Relaxed structures: PbGeCl2I2

In PbGeCl2I2, every Cl atom was replaced by F or Br. Each began in the structure of PbGeCl2I2, and the atoms and the lattice relaxed within its symmetry.

PbGeF2I2 (R-3m), unstable to distortion according to a learned potential, relaxed in rev-vdW-DF2 (Quantum ESPRESSO):
{"group": "R-3m", "cell": {"a": 4.016, "c": 33.154}, "sites": [["F", "6c", 0, 0, 0.3125], ["Ge", "3a", 0, 0, 0], ["I", "6c", 0, 0, 0.101], ["Pb", "3b", 0, 0, 0.5]]}

PbGeBr2I2 (R-3m), held on the lattice of PbGeCl2I2, relaxed in rev-vdW-DF2 (Quantum ESPRESSO):
{"group": "R-3m", "cell": {"a": 4.238, "c": 38.541}, "sites": [["Br", "6c", 0, 0, 0.295], ["Ge", "3a", 0, 0, 0], ["I", "6c", 0, 0, 0.1137], ["Pb", "3b", 0, 0, 0.5]]}
